Relaxed structures: NbPt6Ni2

Films of NbPt6Ni2 were cut with (001) or (100) faces. Each has the bulk's composition, and bare surfaces. Indices refer to the conventional cell of the ordered crystal (C2/m). The in-plane lattice was held at the bulk's, and all atoms relaxed.

NbPt6Ni2 (C2/m), relaxed in r2SCAN+rVV10:
{"group": "C2/m", "cell": {"a": 11.627, "b": 3.829, "c": 6.129, "beta": 108.91}, "sites": [["Nb", "2a", 0, 0, 0], ["Ni", "4i", 0.0525, 0.5, 0.3322], ["Pt", "4i", 0.1062, 0, 0.6661], ["Pt", "4i", 0.1581, 0.5, 0.0024], ["Pt", "4i", 0.2197, 0, 0.3347]]}

The (001) surface of NbPt6Ni2 (C2/m), 11.5 Å film, relaxed in r2SCAN:
18
Lattice="3.8421 0 0 -1.921 5.8329 0 0 0 22.6312" pbc="T T F"
Pt 1.921 1.955 6.519
Pt 1.921 5.731 6.507
Ni 0 3.85 6.567
Pt 0 2.008 8.401
Nb 1.921 3.85 8.353
Pt 0 5.693 8.42
Pt 1.921 1.953 10.351
Ni 0 3.806 10.366
Pt 1.921 5.74 10.355
Ni 0 1.9 12.266
Pt 1.921 3.753 12.28
Pt 0 5.799 12.276
Pt 0 0.013 14.211
Pt 0 3.698 14.23
Nb 1.921 1.857 14.278
Ni 0 1.856 16.064
Pt 1.921 3.751 16.112
Pt 0 5.808 16.124

The (001) surface of NbPt6Ni2 (C2/m), 11.5 Å film, relaxed in PBEsol:
18
Lattice="3.826 0 0 -1.913 5.8073 0 0 0 22.6312" pbc="T T F"
Pt 1.913 5.713 6.544
Pt 1.913 1.936 6.556
Ni 0 3.83 6.617
Pt 0 1.988 8.427
Nb 1.913 3.831 8.382
Pt 0 5.676 8.44
Pt 1.913 1.936 10.365
Ni 0 3.791 10.363
Pt 1.913 5.724 10.36
Ni 0 1.89 12.268
Pt 1.913 3.745 12.266
Pt 0 5.764 12.271
Pt 0 0.005 14.191
Nb 1.913 1.85 14.249
Pt 0 3.693 14.204
Ni 0 1.851 16.015
Pt 1.913 3.745 16.075
Pt 0 5.775 16.087

The (001) surface of NbPt6Ni2 (C2/m), 11.5 Å film, relaxed in r2SCAN+rVV10:
18
Lattice="3.8287 0 0 -1.9143 5.8133 0 0 0 22.6312" pbc="T T F"
Pt 1.914 1.948 6.527
Pt 1.914 5.712 6.516
Ni 0 3.836 6.576
Pt 0 1.998 8.41
Nb 1.914 3.836 8.363
Pt 0 5.678 8.428
Pt 1.914 1.945 10.355
Ni 0 3.794 10.369
Pt 1.914 5.722 10.358
Ni 0 1.893 12.262
Pt 1.914 3.742 12.276
Pt 0 5.778 12.273
Pt 0 0.009 14.203
Pt 0 3.689 14.222
Nb 1.914 1.851 14.268
Ni 0 1.851 16.055
Pt 1.914 3.739 16.104
Pt 0 5.788 16.115

The (100) surface of NbPt6Ni2 (C2/m), 11.0 Å film, relaxed in r2SCAN+rVV10:
18
Lattice="3.8287 0 0 0 6.1295 0 0 0 23.3316" pbc="T T F"
Pt 1.914 3.213 6.723
Pt 0 1.358 7.12
Pt 1.914 5.646 7.785
Ni 0 3.919 8.345
Nb 1.914 1.892 8.869
Ni 0 0.07 9.505
Pt 1.914 4.336 10.107
Pt 0 2.475 10.622
Pt 1.914 0.674 11.334
Pt 0 4.999 11.998
Pt 1.914 3.199 12.71
Pt 0 1.338 13.225
Ni 1.914 5.604 13.827
Nb 0 3.782 14.463
Ni 1.914 1.755 14.987
Pt 0 0.028 15.546
Pt 1.914 4.316 16.211
Pt 0 2.46 16.609
